Orthorhombic BaSrAu3 from first principles

BaSrAu3 was modelled from Ba2Au3 (Cmcm) by replacing 50% of the Ba by Sr in an ordered pattern.

Method
The geometry is from r2SCAN (VASP, 520 eV cutoff) under symmetry constraints. Values from PBEsol (VASP) and the machine-learned potential PET-OMAD-S follow a separate relaxation.

Computing times, on virtual CPUs of a shared Intel Xeon server
Method | k-points | One run
r2SCAN (VASP) | 8×7×8 | not given
r2SCAN (GPAW) | 8×7×8 | 36 min on 8 CPUs
PBEsol (VASP) | 8×7×8 | not given
PET-OMAD-S | n/a | under 1 s on 1 CPU
One run is the wall time to compute the 10-atom cell from scratch, at fixed geometry with those k-points, plus any analysis of its bands, orbitals and charges, which differs between methods.

The density of states is a broadened average over interpolated bands, and can be 20% or more from the value at the Fermi level itself.

Structure
Orthorhombic, Amm2 (No. 38), with a = 4.696 Å, b = 4.217 Å, c = 29.399 Å
Sr 2a (0, 0, 0.9306), 2a (0, 0, 0.2015)
Ba 2b (1/2, 0, 0.0703), 2b (1/2, 0, 0.7963)
Au 2a (0, 0, 0.6195), 2b (1/2, 0, 0.3824), 2a (0, 0, 0.5238), 2b (1/2, 0, 0.4747), 2a (0, 0, 0.3223), 2b (1/2, 0, 0.6786)

Properties
Formation energy (eV/atom): r2SCAN gives −0.804, PBEsol gives −0.678, PET-OMAD-S gives −0.655
Volume per atom (Å³): r2SCAN gives 29.11, PBEsol gives 27.87, PET-OMAD-S gives 27.93
Bulk modulus (GPa): PET-OMAD-S gives 43
Density of states within 0.4 eV of E_F (states/eV per atom): r2SCAN gives 0.42, PBEsol gives 0.45

It has no band gap in r2SCAN, and the states at the Fermi level are mainly Au p and Au d.

Stability
At 0 K, PET-OMAD-S finds no imaginary vibration in a supercell of 80 atoms. Its r2SCAN energy of mixing from Ba2Au3 and Sr2Au3 in the Cmcm structure is +8 meV/atom.